Relaxed structures: Cr3Si

In Cr3Si, every Si atom was replaced by Ga, Ge or Sn. Each began in the structure of Cr3Si, and the atoms and the lattice relaxed within its symmetry.

Cr3Ga (Pm-3n), relaxed in PBEsol (VASP):
{"group": "Pm-3n", "cell": {"a": 4.534}, "sites": [["Cr", "6c", 0, 0.5, 0.25], ["Ga", "2a", 0, 0, 0]]}

Cr3Ga (Pm-3n), relaxed in LDA (Quantum ESPRESSO):
{"group": "Pm-3n", "cell": {"a": 4.494}, "sites": [["Cr", "6c", 0, 0.5, 0.25], ["Ga", "2a", 0, 0, 0]]}

Cr3Ge (Pm-3n), held on the lattice of Cr3Si, spin-polarized, relaxed in PBEsol (VASP):
{"group": "Pm-3n", "cell": {"a": 4.464}, "sites": [["Cr", "6c", 0, 0.5, 0.25], ["Ge", "2a", 0, 0, 0]]}

Cr3Ge (Pm-3n), held on the lattice of Cr3Si, spin-polarized, relaxed in LDA (Quantum ESPRESSO):
{"group": "Pm-3n", "cell": {"a": 4.43}, "sites": [["Cr", "6c", 0, 0.5, 0.25], ["Ge", "2a", 0, 0, 0]]}
